Relaxed structures: LaHg2

Biaxial strain was applied to LaHg2 in the (0001) plane. Positive strain is tensile. The atoms and the rest of the lattice relaxed, so that the only stress is the imposed one.

LaHg2 (P6/mmm), relaxed in PBE:
{"group": "P6/mmm", "cell": {"a": 5.085, "c": 3.62}, "sites": [["Hg", "2d", "1/3", "2/3", 0.5], ["La", "1a", 0, 0, 0]]}

LaHg2 (P6/mmm), relaxed in r2SCAN:
{"group": "P6/mmm", "cell": {"a": 5.012, "c": 3.664}, "sites": [["Hg", "2d", "1/3", "2/3", 0.5], ["La", "1a", 0, 0, 0]]}

LaHg2 (P6/mmm), -1% biaxial strain in the (0001) plane, relaxed in PBE:
{"group": "P6/mmm", "cell": {"a": 5.034, "c": 3.665}, "sites": [["Hg", "2d", "1/3", "2/3", 0.5], ["La", "1a", 0, 0, 0]]}

LaHg2 (P6/mmm), -2% biaxial strain in the (0001) plane, relaxed in PBE:
{"group": "P6/mmm", "cell": {"a": 4.984, "c": 3.713}, "sites": [["Hg", "2d", "1/3", "2/3", 0.5], ["La", "1a", 0, 0, 0]]}

LaHg2 (P6/mmm), -2% biaxial strain in the (0001) plane, relaxed in r2SCAN:
{"group": "P6/mmm", "cell": {"a": 4.912, "c": 3.776}, "sites": [["Hg", "2d", "1/3", "2/3", 0.5], ["La", "1a", 0, 0, 0]]}

LaHg2 (P6/mmm), -3% biaxial strain in the (0001) plane, relaxed in PBE:
{"group": "P6/mmm", "cell": {"a": 4.933, "c": 3.768}, "sites": [["Hg", "2d", "1/3", "2/3", 0.5], ["La", "1a", 0, 0, 0]]}

LaHg2 (P6/mmm), -3% biaxial strain in the (0001) plane, other dimensions held, relaxed in PBE:
{"group": "P6/mmm", "cell": {"a": 4.933, "c": 3.62}, "sites": [["Hg", "2d", "1/3", "2/3", 0.5], ["La", "1a", 0, 0, 0]]}
